Computed properties of V2FePd5 (I4/mmm)

This crystal was derived from CoPd3 (P4/mmm) by replacing 16.7% of the Pd by Fe in an ordered pattern, then replacing Co by V.

How was it computed?
The DFT code relaxed the cell in PBEsol, with the DFT code's soft PAW datasets, plane waves to 420 eV, Gaussian smearing of 0.1 eV. A copy was also relaxed with the hybrid HSEsol, the machine-learned potential SevenNet-0 and r2SCAN.

Computing times, on virtual CPUs of a shared AMD EPYC server
Method | k-points | One run
PBEsol | 9×9×9 | 2 min on 1 CPU
r2SCAN | 9×9×9 | 77 s on 1 CPU
HSEsol | 7×7×7 | 63 s on 12 CPUs
SevenNet-0 | n/a | under 1 s on 1 CPU
PBEsol+DMFT (w2dynamics) | 10×10×10 | not given
One run is the wall time to compute the 8-atom cell from scratch, at fixed geometry with those k-points, plus any analysis of its bands, orbitals and charges, which differs between methods. DMFT's k-points and times are for primitive cells, which can have fewer atoms, and one run covers its bands and all the iterations of its loop.

HSEsol tends to make a metal's bands too wide and its moments too large, so a GGA is often nearer to measurement. HSEsol is HSE06's screened hybrid on PBEsol in place of PBE. The density of states is a broadened average over interpolated bands, and can be 20% or more from the value at the Fermi level itself. Bulk V2FePd5 was computed with parallel spins. At its relaxed geometry under PBEsol, the lower of two antiparallel starts ends within 15 meV per magnetic atom, so the true order is left open. A review of the runs doubts the volume per atom, density of states and spin moment per atom from HSEsol, as the run may have ended in a false, metastable or unconverged electronic or spin state.

Where are the atoms?
The crystal is tetragonal, I4/mmm (No. 139), with a = 3.800 Å, c = 15.303 Å. Its sites are V 4e (0, 0, 0.2494); Fe 2a (0, 0, 0); Pd 2b (0, 0, 1/2), 8g (0, 1/2, 0.1293).

What is known of its stability?
At 0 K, PBEsol finds no imaginary vibration at the zone centre, though SevenNet-0 finds it unstable, with imaginary vibration at the zone centre (down to 82i cm⁻¹).

What does the calculation predict?
Property | Method and value
Formation energy (eV/atom) | PBEsol gives −0.170, SevenNet-0 gives −0.176
Spin moment per atom (μB) | PBEsol gives 0.47, HSEsol gives 0.52, r2SCAN gives 0.99
Volume per atom (Å³) | PBEsol gives 13.81, HSEsol gives 13.72, SevenNet-0 gives 14.45
Bulk modulus (GPa) | PBEsol gives 206, SevenNet-0 gives 165
Density of states at E_F (states/eV per atom) | PBEsol gives 1.05, HSEsol gives 0.50, r2SCAN gives 0.78
Shear modulus (GPa) | PBEsol gives 84, SevenNet-0 gives 42

It has no band gap in PBEsol, and the states at the Fermi level are mainly V d, Pd d and Fe d. It has none in HSEsol either. Dynamical mean-field theory (PBEsol+DMFT in w2dynamics; U = 6.6 eV and J = 0.82 eV on Fe d; U = 5.1 eV and J = 0.7 eV on Pd d; U = 4.9 eV and J = 0.64 eV on V d) describes the paramagnet at 600 K. Such results depend on U and J. The paramagnet is a metal whose carriers scatter strongly off the large moments of Fe, so no mass enhancement is given. It has unscreened d moments of up to 2.8 μB.